Relaxed structures: HfZrO4

One point defect at a time was put into HfZrO4: Zr vacancy; Hf vacancy; Zr-on-Hf antisite. The perfect cell has 24 atoms. Its lattice was held, and the atoms relaxed.

A neutral Hf vacancy in HfZrO4 (I41/a), 24-atom cell, relaxed in PBE (VASP):
23
Lattice="2.5496 2.5496 -5.2546 2.5496 2.5496 5.2546 5.0992 -5.0992 0" pbc="T T T"
Zr 5.099 0 -5.233
O 6.331 -1.103 -3.594
O 3.867 1.103 -3.594
Hf 7.797 -0.134 -2.516
Hf 2.401 0.134 -2.516
O 3.878 -1.175 -1.709
O 6.321 1.175 -1.709
O 6.367 -3.678 -1.436
O 3.831 3.678 -1.436
O 6.44 -1.234 -1.041
O 3.759 1.234 -1.041
Hf 5.099 0 -0.066
Zr 2.55 2.55 0.024
O 3.695 -1.122 0.881
O 6.503 1.122 0.881
O 8.762 -1.358 1.321
O 1.436 1.358 1.321
O 6.181 -1.249 1.523
O 4.017 1.249 1.523
Zr 2.573 0.037 2.564
Zr 7.625 -0.037 2.564
O 6.276 -1.191 4.018
O 3.922 1.191 4.018
